Relaxed structures: Ba2RhAgN

In Ba2RhAgN, a fraction x of the Ag atoms was replaced by Au. Every composition used one cell of 10 atoms with 2 of these sites, and the atoms and the lattice relaxed.

Ba2RhAgN (P4/mmm), relaxed in r2SCAN (our DFT code):
{"group": "P4/mmm", "cell": {"a": 5.776, "c": 3.796}, "sites": [["Ag", "1c", 0.5, 0.5, 0], ["Ba", "2e", 0, 0.5, 0.5], ["N", "1b", 0, 0, 0.5], ["Rh", "1a", 0, 0, 0]]}

Ba2RhAgN (P4/mmm), relaxed in PBEsol (our DFT code):
{"group": "P4/mmm", "cell": {"a": 5.681, "c": 3.766}, "sites": [["Ag", "1c", 0.5, 0.5, 0], ["Ba", "2e", 0, 0.5, 0.5], ["N", "1b", 0, 0, 0.5], ["Rh", "1a", 0, 0, 0]]}

Ba2RhAgN (P4/mmm), relaxed in LDA (VASP):
{"group": "P4/mmm", "cell": {"a": 5.608, "c": 3.738}, "sites": [["Ag", "1c", 0.5, 0.5, 0], ["Ba", "2e", 0, 0.5, 0.5], ["N", "1b", 0, 0, 0.5], ["Rh", "1a", 0, 0, 0]]}

Ba2RhAgN (P4/mmm), relaxed in mBEEF (VASP):
{"group": "P4/mmm", "cell": {"a": 5.823, "c": 3.779}, "sites": [["Ag", "1c", 0.5, 0.5, 0], ["Ba", "2e", 0, 0.5, 0.5], ["N", "1b", 0, 0, 0.5], ["Rh", "1a", 0, 0, 0]]}

Ba2RhAgN (P4/mmm), relaxed in LAK (VASP):
{"group": "P4/mmm", "cell": {"a": 5.895, "c": 3.871}, "sites": [["Ag", "1c", 0.5, 0.5, 0], ["Ba", "2e", 0, 0.5, 0.5], ["N", "1b", 0, 0, 0.5], ["Rh", "1a", 0, 0, 0]]}

Ba2RhAgN (P4/mmm), relaxed in HSE06 (our DFT code):
{"group": "P4/mmm", "cell": {"a": 5.799, "c": 3.771}, "sites": [["Ag", "1c", 0.5, 0.5, 0], ["Ba", "2e", 0, 0.5, 0.5], ["N", "1b", 0, 0, 0.5], ["Rh", "1a", 0, 0, 0]]}

Ba2RhAgN (P4/mmm), relaxed in optB88-vdW (CP2K):
{"group": "P4/mmm", "cell": {"a": 5.835, "c": 3.841}, "sites": [["Ag", "1c", 0.5, 0.5, 0], ["Ba", "2e", 0, 0.5, 0.5], ["N", "1b", 0, 0, 0.5], ["Rh", "1a", 0, 0, 0]]}

Ba4Rh2AgAuN2 (I4/mmm), relaxed in PBEsol (our DFT code):
{"group": "I4/mmm", "cell": {"a": 8.009, "c": 7.526}, "sites": [["Ag", "2b", 0, 0, 0.5], ["Au", "2a", 0, 0, 0], ["Ba", "8f", 0.25, 0.25, 0.25], ["N", "4d", 0, 0.5, 0.25], ["Rh", "4c", 0, 0.5, 0]]}

Ba4Rh2AgAuN2 (I4/mmm), relaxed in LDA (VASP):
{"group": "I4/mmm", "cell": {"a": 7.91, "c": 7.47}, "sites": [["Ag", "2b", 0, 0, 0.5], ["Au", "2a", 0, 0, 0], ["Ba", "8f", 0.25, 0.25, 0.25], ["N", "4d", 0, 0.5, 0.25], ["Rh", "4c", 0, 0.5, 0]]}

Ba4Rh2AgAuN2 (I4/mmm), relaxed in mBEEF (VASP):
{"group": "I4/mmm", "cell": {"a": 8.202, "c": 7.551}, "sites": [["Ag", "2b", 0, 0, 0.5], ["Au", "2a", 0, 0, 0], ["Ba", "8f", 0.25, 0.25, 0.25], ["N", "4d", 0, 0.5, 0.25], ["Rh", "4c", 0, 0.5, 0]]}

Ba4Rh2AgAuN2 (I4/mmm), relaxed in LAK (VASP):
{"group": "I4/mmm", "cell": {"a": 8.305, "c": 7.738}, "sites": [["Ag", "2b", 0, 0, 0.5], ["Au", "2a", 0, 0, 0], ["Ba", "8f", 0.25, 0.25, 0.25], ["N", "4d", 0, 0.5, 0.25], ["Rh", "4c", 0, 0.5, 0]]}

Ba4Rh2AgAuN2 (I4/mmm), relaxed in HSE06 (our DFT code):
{"group": "I4/mmm", "cell": {"a": 8.169, "c": 7.537}, "sites": [["Ag", "2b", 0, 0, 0.5], ["Au", "2a", 0, 0, 0], ["Ba", "8f", 0.25, 0.25, 0.25], ["N", "4d", 0, 0.5, 0.25], ["Rh", "4c", 0, 0.5, 0]]}

Ba4Rh2AgAuN2 (I4/mmm), relaxed in optB88-vdW (CP2K):
{"group": "I4/mmm", "cell": {"a": 8.216, "c": 7.677}, "sites": [["Ag", "2b", 0, 0, 0.5], ["Au", "2a", 0, 0, 0], ["Ba", "8f", 0.25, 0.25, 0.25], ["N", "4d", 0, 0.5, 0.25], ["Rh", "4c", 0, 0.5, 0]]}

Ba2RhAuN (P4/mmm), relaxed in r2SCAN (our DFT code):
{"group": "P4/mmm", "cell": {"a": 5.737, "c": 3.792}, "sites": [["Au", "1c", 0.5, 0.5, 0], ["Ba", "2e", 0, 0.5, 0.5], ["N", "1b", 0, 0, 0.5], ["Rh", "1a", 0, 0, 0]]}

Ba2RhAuN (P4/mmm), relaxed in PBEsol (our DFT code):
{"group": "P4/mmm", "cell": {"a": 5.645, "c": 3.761}, "sites": [["Au", "1c", 0.5, 0.5, 0], ["Ba", "2e", 0, 0.5, 0.5], ["N", "1b", 0, 0, 0.5], ["Rh", "1a", 0, 0, 0]]}

Ba2RhAuN (P4/mmm), relaxed in LDA (VASP):
{"group": "P4/mmm", "cell": {"a": 5.579, "c": 3.733}, "sites": [["Au", "1c", 0.5, 0.5, 0], ["Ba", "2e", 0, 0.5, 0.5], ["N", "1b", 0, 0, 0.5], ["Rh", "1a", 0, 0, 0]]}

Ba2RhAuN (P4/mmm), relaxed in mBEEF (VASP):
{"group": "P4/mmm", "cell": {"a": 5.777, "c": 3.774}, "sites": [["Au", "1c", 0.5, 0.5, 0], ["Ba", "2e", 0, 0.5, 0.5], ["N", "1b", 0, 0, 0.5], ["Rh", "1a", 0, 0, 0]]}

Ba2RhAuN (P4/mmm), relaxed in LAK (VASP):
{"group": "P4/mmm", "cell": {"a": 5.85, "c": 3.869}, "sites": [["Au", "1c", 0.5, 0.5, 0], ["Ba", "2e", 0, 0.5, 0.5], ["N", "1b", 0, 0, 0.5], ["Rh", "1a", 0, 0, 0]]}

Ba2RhAuN (P4/mmm), relaxed in HSE06 (our DFT code):
{"group": "P4/mmm", "cell": {"a": 5.755, "c": 3.766}, "sites": [["Au", "1c", 0.5, 0.5, 0], ["Ba", "2e", 0, 0.5, 0.5], ["N", "1b", 0, 0, 0.5], ["Rh", "1a", 0, 0, 0]]}
